Tetragonal Al2Zr2TeSe from first principles

Al2Zr2TeSe was modelled from ScZrTe (P4/nmm) by replacing Sc by Al, then replacing 50% of the Te by Se in an ordered pattern.

VASP relaxed the cell in r2SCAN, with PBE PAW potentials (Al, Se, Zr_sv, Te), a 450 eV cutoff, Gaussian smearing of 0.1 eV. That geometry also served for the hybrid HSE06 (VASP). A copy was also relaxed with PBEsol (VASP) and the machine-learned potential PET-OMat-S.

Computing times, on virtual CPUs of a shared Intel Xeon server
Method | k-points | One run
r2SCAN (VASP) | 9×9×6 | 2.5 min on 1 CPU
PBEsol (VASP) | 9×9×6 | 69 s on 1 CPU
OFR2 (VASP) | 9×9×6 | 1.7 min on 1 CPU
revTPSS (VASP) | 9×9×6 | 3.6 min on 1 CPU
HSE06 (VASP) | 8×8×6 | 8.7 min on 16 CPUs
PET-OMat-S | n/a | under 1 s on 1 CPU
One run is the wall time to compute the 6-atom cell from scratch, at fixed geometry with those k-points, plus any analysis of its bands, orbitals and charges, which differs between methods. HSE06 (VASP) takes its exact exchange from every second k-point along each axis.

Optical values are for the mean permittivity over polarisations, from direct transitions, broadened by 0.1 eV or more, and lack excitons, local fields and phonons. They have a k-mesh of their own (14×14×10), which can leave them a few per cent off. Free electrons have Gaussian fillings of 0.2 eV here, and an assumed damping of 0.1 eV. In tests on known metals, the reflectance of orange or red light was typically 5 points off, but up to 30 in coloured ones such as copper and gold. In tests on known crystals, the index and extinction at 193 nm were typically 0.1 off, and at times 0.6. HSE06 tends to make a metal's bands too wide and its moments too large, so a GGA is often nearer to measurement. The density of states is a broadened average over interpolated bands, and can be 20% or more from the value at the Fermi level itself.

Property | r2SCAN | HSE06 | PBEsol | PET-OMat-S
Formation energy (eV/atom) | −0.333 | n/a | −0.345 | −0.350
Volume per atom (Å³) | 22.00 | n/a | 21.32 | 22.21
Reflectance at 589 nm (%) | 58.7 | n/a | 59.4 | n/a
Refractive index at 589 nm | 2.64 | n/a | 2.76 | n/a
Extinction coefficient at 193 nm | 2.37 | n/a | 2.60 | n/a
Density of states at E_F (states/eV per atom) | 0.64 | 0.50 | 0.70 | n/a
Highest phonon at Γ (cm⁻¹) | n/a | n/a | 334 | 337

It has no band gap in r2SCAN, and the states at the Fermi level are mainly Zr d. It has none in HSE06 either.

At 0 K, PBEsol finds it unstable against strain.

data_Al2Zr2TeSe
_symmetry_space_group_name_H-M 'P4mm'
_symmetry_Int_Tables_number 99
_cell_length_a 4.557
_cell_length_b 4.557
_cell_length_c 6.355
_cell_angle_alpha 90
_cell_angle_beta 90
_cell_angle_gamma 90
loop_
_atom_site_label
_atom_site_fract_x
_atom_site_fract_y
_atom_site_fract_z
Al1 0.5 0.5 0.2985
Al2 0 0 0.7168
Zr1 0 0.5 0.9916
Se1 0.5 0.5 0.6985
Te1 0 0 0.3031